Relaxed structures: YSc2N3

One point defect at a time was put into YSc2N3: N vacancy (site 3 of 4); Sc vacancy (site 1 of 2). The perfect cell has 24 atoms. Its lattice was held, and the atoms relaxed.

YSc2N3 (C2/m), relaxed in r2SCAN (VASP):
{"group": "C2/m", "cell": {"a": 17.068, "b": 3.287, "c": 5.708, "beta": 109.5}, "sites": [["N", "2a", 0, 0, 0], ["N", "2d", 0, 0.5, 0.5], ["N", "4i", 0.1678, 0, 0.4894], ["N", "4i", 0.1717, 0.5, 0.0189], ["Sc", "4i", 0.0852, 0.5, 0.2503], ["Sc", "4i", 0.2482, 0, 0.254], ["Y", "4i", 0.0854, 0, 0.7535]]}

A neutral N vacancy (site 3 of 4) in YSc2N3 (C2/m), 24-atom cell, relaxed in r2SCAN (VASP):
23
Lattice="0 6.574 0 1.9045 -3.287 -5.3812 -6.6332 -1.6435 -5.3696" pbc="T T T"
Y -4.041 -1.631 -8.499
Y -4.045 1.631 -8.504
N -0.373 -1.64 -7.148
N -0.397 1.641 -7.141
Sc -1.89 0.018 -6.679
Sc -1.901 3.27 -6.687
N -3.479 -1.658 -6.203
N -3.466 1.658 -6.202
Sc -5.049 -0.002 -5.799
Sc -4.979 3.29 -5.689
Sc 0.25 -1.646 -5.062
Sc 0.321 1.645 -4.952
N -1.263 -0.015 -4.548
N -1.249 3.301 -4.548
Sc -2.828 -1.627 -4.064
Sc -2.839 1.625 -4.072
N -4.332 0.003 -3.61
N -4.355 3.284 -3.602
N 0.952 1.643 -2.691
Y -0.688 3.274 -2.252
Y -0.683 0.013 -2.247
N 0 0 0
N 0 3.287 0

A neutral N vacancy (site 3 of 4) in YSc2N3 (C2/m), 24-atom cell, relaxed in PBE (Quantum ESPRESSO):
23
Lattice="0 6.5809 0 1.9065 -3.2905 -5.3878 -6.639 -1.6452 -5.3758" pbc="T T T"
Y -4.043 -1.633 -8.508
Y -4.048 1.633 -8.513
N -0.372 -1.641 -7.154
N -0.4 1.642 -7.147
Sc -1.891 0.02 -6.684
Sc -1.902 3.272 -6.692
N -3.482 -1.661 -6.208
N -3.466 1.661 -6.207
Sc -5.056 -0.002 -5.805
Sc -4.98 3.293 -5.694
Sc 0.247 -1.648 -5.07
Sc 0.324 1.647 -4.959
N -1.267 -0.016 -4.556
N -1.251 3.306 -4.556
Sc -2.831 -1.627 -4.071
Sc -2.842 1.625 -4.079
N -4.333 0.003 -3.617
N -4.361 3.287 -3.61
N 0.953 1.645 -2.694
Y -0.684 0.012 -2.25
Y -0.69 3.278 -2.256
N 0 0 0
N 0 3.29 0

A neutral Sc vacancy (site 1 of 2) in YSc2N3 (C2/m), 24-atom cell, spin-polarized, relaxed in r2SCAN (VASP):
23
Lattice="0 6.574 0 1.9045 -3.287 -5.3812 -6.6332 -1.6435 -5.3696" pbc="T T T"
Y -3.974 -1.641 -8.523
Y -4.13 1.637 -8.521
N -5.674 3.298 -8.036
N -0.414 1.643 -7.12
N -0.404 -1.649 -6.96
Sc -1.883 0.006 -6.6
Sc -1.879 3.286 -6.609
N -3.539 1.638 -6.311
N -3.44 -1.635 -6.205
Sc -5.009 0.01 -5.803
Sc -5.035 3.276 -5.819
N -6.598 -1.652 -5.394
N -6.581 1.648 -5.389
Sc 0.255 1.627 -4.95
Sc 0.338 -1.626 -4.929
N -1.127 -0.082 -4.575
N -1.141 3.379 -4.585
Sc -2.857 -1.636 -4.063
N -4.409 -0.124 -3.629
N -4.395 3.413 -3.615
N 0.933 1.628 -2.721
Y -0.718 0.024 -2.282
Y -0.744 3.254 -2.285

A neutral Sc vacancy (site 1 of 2) in YSc2N3 (C2/m), 24-atom cell, spin-polarized, relaxed in PBE (Quantum ESPRESSO) (doubtful):
23
Lattice="0 6.5809 0 1.9065 -3.2905 -5.3878 -6.639 -1.6452 -5.3758" pbc="T T T"
Y -3.958 -1.641 -8.534
Y -4.132 1.643 -8.531
N -5.689 -3.267 -8.039
N -0.423 1.645 -7.134
N -0.401 -1.648 -6.961
Sc -1.89 0.008 -6.609
Sc -1.883 3.286 -6.602
N -3.54 1.638 -6.324
N -3.433 -1.638 -6.208
Sc -4.997 0.022 -5.794
Sc -5.028 3.271 -5.813
N -6.612 -1.656 -5.411
N -6.566 1.648 -5.396
Sc 0.33 -1.635 -4.94
Sc 0.253 1.635 -4.95
N -1.117 -0.08 -4.592
N -1.124 3.373 -4.59
Sc -2.891 4.936 -4.05
N -4.417 -0.13 -3.65
N -4.41 3.425 -3.627
N 0.921 1.625 -2.742
Y -0.72 0.025 -2.288
Y -0.747 3.257 -2.289
